Relaxed structures: TaNb2W2Si10

Films of TaNb2W2Si10 were cut with (001) or (010) faces. Each has the bulk's composition, and bare surfaces. Indices refer to the conventional cell of the ordered crystal (Fmmm). The in-plane lattice was held at the bulk's, and all atoms relaxed.

TaNb2W2Si10 (Fmmm), relaxed in PBEsol (Quantum ESPRESSO):
{"group": "Fmmm", "cell": {"a": 4.575, "b": 8.017, "c": 22.855}, "sites": [["Nb", "8i", 0, 0, 0.1006], ["Si", "8h", 0, 0.1675, 0], ["Si", "16m", 0, 0.1664, 0.2006], ["Si", "16m", 0, 0.1672, 0.399], ["Ta", "4b", 0, 0, 0.5], ["W", "8i", 0, 0, 0.2992]]}

The (001) surface of TaNb2W2Si10 (Fmmm), 11.4 Å film, relaxed in r2SCAN (VASP):
15
Lattice="4.6195 -0.0098 0 -2.2789 3.9924 0 0 0 22.1839" pbc="T T F"
Si 2.361 1.348 6.445
Si -0.02 2.635 6.445
W 0 0 6.621
Si 1.161 0.663 8.752
Nb -1.139 1.996 8.779
Si 1.179 3.32 8.752
Ta 0 0 11.092
Si 2.314 1.321 11.092
Si 0.027 2.662 11.092
Si 1.161 0.663 13.432
Nb -1.139 1.996 13.405
Si 1.179 3.32 13.432
W 0 0 15.563
Si 2.361 1.348 15.739
Si -0.02 2.635 15.739

The (001) surface of TaNb2W2Si10 (Fmmm), 11.4 Å film, relaxed in PBEsol (Quantum ESPRESSO):
15
Lattice="4.6155 0.0004 0 -2.2682 3.9737 0 0 0 22.1839" pbc="T T F"
Si 2.35 1.341 6.469
Si -0.003 2.633 6.469
W 0 0 6.637
Si 1.162 0.663 8.768
Nb -1.134 1.987 8.789
Si 1.185 3.311 8.768
Ta 0 0 11.092
Si 2.314 1.321 11.092
Si 0.033 2.653 11.092
Si 1.162 0.663 13.416
Nb -1.134 1.987 13.395
Si 1.185 3.311 13.416
W 0 0 15.547
Si 2.35 1.341 15.715
Si -0.003 2.633 15.715

The (010) surface of TaNb2W2Si10 (Fmmm), 8.0 Å film, relaxed in r2SCAN (VASP):
30
Lattice="11.7086 -0.0001 0 -0.9024 4.5076 0 0 0 19.6957" pbc="T T F"
Si 2.355 0.471 6.707
Si 6.624 1.326 6.661
Si -0.451 2.254 6.702
Si 4.182 3.181 6.661
Si 8.451 4.036 6.707
Ta 0 0 7.833
Nb 8.956 1.793 7.785
Nb 1.85 2.715 7.785
W 4.517 0.904 7.954
W 6.289 3.603 7.954
Si 2.267 0.454 9.224
Si 6.738 1.349 9.21
Si -0.451 2.254 9.213
Si 4.069 3.159 9.21
Si 8.539 4.054 9.224
Si 0 0 10.483
Si 4.52 0.905 10.486
Si 8.991 1.8 10.472
Si 1.816 2.708 10.472
Si 6.287 3.603 10.486
W 6.74 1.349 11.742
W 4.066 3.158 11.742
Nb 2.301 0.461 11.911
Ta -0.451 2.254 11.862
Nb 8.505 4.047 11.911
Si 0 0 12.993
Si 4.634 0.928 13.034
Si 8.903 1.782 12.988
Si 1.904 2.725 12.988
Si 6.173 3.58 13.034

The (010) surface of TaNb2W2Si10 (Fmmm), 8.0 Å film, relaxed in PBEsol (Quantum ESPRESSO):
30
Lattice="11.6544 0 0 -0.8982 4.4864 0 0 0 19.6957" pbc="T T F"
Si 6.596 1.321 6.642
Si 4.16 3.166 6.642
Si 2.338 0.468 6.687
Si -0.449 2.243 6.681
Si 8.418 4.018 6.687
Ta 0 0 7.831
Nb 8.916 1.785 7.787
Nb 1.84 2.702 7.787
W 4.495 0.9 7.949
W 6.261 3.587 7.949
Si 2.254 0.451 9.219
Si 6.711 1.344 9.208
Si -0.449 2.243 9.206
Si 4.045 3.143 9.208
Si 8.502 4.035 9.219
Si 0 0 10.489
Si 4.494 0.9 10.487
Si 8.951 1.792 10.477
Si 1.805 2.694 10.477
Si 6.262 3.587 10.487
W 6.71 1.343 11.746
W 4.046 3.143 11.746
Nb 2.289 0.458 11.909
Ta -0.449 2.243 11.865
Nb 8.467 4.028 11.909
Si 0 0 13.015
Si 8.867 1.775 13.009
Si 1.889 2.711 13.009
Si 4.609 0.923 13.054
Si 6.147 3.564 13.054
